Relaxed structures: Te3As4

In Te3As4, a fraction x of the As atoms was replaced by P. Every composition used one cell of 14 atoms with 8 of these sites, and the atoms and the lattice relaxed.

Te3As4 (C2/m), relaxed in rev-vdW-DF2 (VASP):
{"group": "C2/m", "cell": {"a": 6.972, "b": 4.032, "c": 13.113, "beta": 100.22}, "sites": [["As", "4i", 0.1505, 0, 0.4514], ["As", "4i", 0.2164, 0.5, 0.146], ["Te", "2a", 0, 0, 0], ["Te", "4i", 0.0753, 0.5, 0.7275]]}

Te3P4 (C2/m), relaxed in rev-vdW-DF2 (VASP):
{"group": "C2/m", "cell": {"a": 6.678, "b": 3.829, "c": 12.504, "beta": 99.95}, "sites": [["P", "4i", 0.1567, 0, 0.4565], ["P", "4i", 0.219, 0.5, 0.1493], ["Te", "2a", 0, 0, 0], ["Te", "4i", 0.0752, 0.5, 0.7208]]}
